Crystal record: MnAu6Cd (C2/m)

MnAu6Cd was derived from MnAu6Zn (C2/m) by replacing Zn by Cd.

How was it computed?
Structure relaxed by PBEsol in the program Quantum ESPRESSO. Relaxed separately: the machine-learned potential MACE-MPA-0.

Computing times, on virtual CPUs of a shared AMD EPYC server
Method | k-points | One run
PBEsol (Quantum ESPRESSO) | 10×10×5 | 8.2 min on 16 CPUs
r2SCAN (VASP) | 10×10×5 | not given
MS1 (VASP) | 10×10×5 | not given
MACE-MPA-0 | n/a | under 1 s on 1 CPU
PBEsol+DMFT (w2dynamics) | 10×10×10 | not given
One run is the wall time to compute the 8-atom cell from scratch, at fixed geometry with those k-points, plus any analysis of its bands, orbitals and charges, which differs between methods. DMFT's k-points and times are for primitive cells, which can have fewer atoms, and one run covers its bands and all the iterations of its loop.

The formation energy's elemental references include antiferromagnetic fcc Mn. The density of states is a broadened average over interpolated bands, and can be 20% or more from the value at the Fermi level itself. The spins were started parallel, and another order may lie lower.

Where are the atoms?
The crystal is monoclinic (C2/m). Its primitive cell in extended XYZ format, in Å:
8
Lattice="4.5786 -2.0173 0.0146 4.5786 2.0173 0.0146 -3.6369 0 7.3003" pbc="T T T"
Mn 0 0 0
Cd -1.818 0 3.65
Au -0.886 0 6.436
Au 6.407 0 0.894
Au 0.919 0 2.698
Au 4.601 0 4.631
Au 1.815 0 5.54
Au 3.705 0 1.79

What is known of its stability?
At 0 K, MACE-MPA-0 finds no imaginary vibration in a supercell of 64 atoms.

What does the calculation predict?
Property | PBEsol | MACE-MPA-0
Formation energy (eV/atom) | −0.091 | −0.111
Spin moment per atom (μB) | 0.52 | n/a
Volume per atom (Å³) | 16.88 | 18.03
Bulk modulus (GPa) | n/a | 117
Density of states at E_F (states/eV per atom) | 0.37 | n/a

It has no band gap in PBEsol. Dynamical mean-field theory (PBEsol+DMFT in w2dynamics; U = 6 eV and J = 0.76 eV on Mn d) describes the paramagnet at 600 K. Such results depend on U and J. The paramagnet is a metal whose carriers scatter strongly off the large moments of Mn, so no mass enhancement is given. It has unscreened d moments of up to 3.9 μB.